Relaxed structures: NiCr2O4

Biaxial strain was applied to NiCr2O4 in the (001) plane. Positive strain is tensile. Indices refer to the conventional cell of the ordered crystal (Fd-3m). The atoms and the rest of the lattice relaxed, so that the only stress is the imposed one.

NiCr2O4 (Fd-3m), +1.5% biaxial strain in the (001) plane, spin-polarized, relaxed in r2SCAN (VASP):
{"group": "I4_1/amd", "origin": 2, "cell": {"a": 5.951, "c": 8.056}, "sites": [["Cr", "8c", 0, 0, 0], ["Ni", "4b", 0, 0.25, 0.375], ["O", "16h", 0, 0.0283, 0.7546]]}

NiCr2O4 (Fd-3m), +1.5% biaxial strain in the (001) plane, spin-polarized, relaxed in PBEsol (VASP):
{"group": "I4_1/amd", "origin": 2, "cell": {"a": 5.897, "c": 8.036}, "sites": [["Cr", "8d", 0, 0, 0.5], ["Ni", "4a", 0, 0.25, 0.875], ["O", "16h", 0, 0.028, 0.257]]}

NiCr2O4 (Fd-3m), +3% biaxial strain in the (001) plane, spin-polarized, relaxed in r2SCAN (VASP):
{"group": "I4_1/amd", "origin": 2, "cell": {"a": 6.039, "c": 7.917}, "sites": [["Cr", "8d", 0, 0, 0.5], ["Ni", "4a", 0, 0.25, 0.875], ["O", "16h", 0, 0.0317, 0.2512]]}

NiCr2O4 (Fd-3m), +3% biaxial strain in the (001) plane, spin-polarized, relaxed in PBEsol (VASP):
{"group": "I4_1/amd", "origin": 2, "cell": {"a": 5.984, "c": 7.866}, "sites": [["Cr", "8c", 0, 0, 0], ["Ni", "4b", 0, 0.25, 0.375], ["O", "16h", 0, 0.032, 0.7526]]}

NiCr2O4 (Fd-3m), +4.5% biaxial strain in the (001) plane, spin-polarized, relaxed in r2SCAN (VASP):
{"group": "I4_1/amd", "origin": 2, "cell": {"a": 6.127, "c": 7.785}, "sites": [["Cr", "8c", 0, 0, 0], ["Ni", "4b", 0, 0.25, 0.375], ["O", "16h", 0, 0.0348, 0.7479]]}

NiCr2O4 (Fd-3m), +4.5% biaxial strain in the (001) plane, spin-polarized, relaxed in PBEsol (VASP):
{"group": "I4_1/amd", "origin": 2, "cell": {"a": 6.072, "c": 7.715}, "sites": [["Cr", "8d", 0, 0, 0.5], ["Ni", "4a", 0, 0.25, 0.875], ["O", "16h", 0, 0.0354, 0.2487]]}

NiCr2O4 (Fd-3m), +4.5% biaxial strain in the (001) plane, other dimensions held, spin-polarized, relaxed in r2SCAN (VASP):
{"group": "I4_1/amd", "origin": 2, "cell": {"a": 6.127, "c": 8.292}, "sites": [["Cr", "8c", 0, 0, 0], ["Ni", "4b", 0, 0.25, 0.375], ["O", "16h", 0, 0.0307, 0.7572]]}

NiCr2O4 (Fd-3m), +4.5% biaxial strain in the (001) plane, other dimensions held, spin-polarized, relaxed in PBEsol (VASP):
{"group": "I4_1/amd", "origin": 2, "cell": {"a": 6.072, "c": 8.217}, "sites": [["Cr", "8d", 0, 0, 0.5], ["Ni", "4a", 0, 0.25, 0.875], ["O", "16h", 0, 0.0313, 0.2587]]}
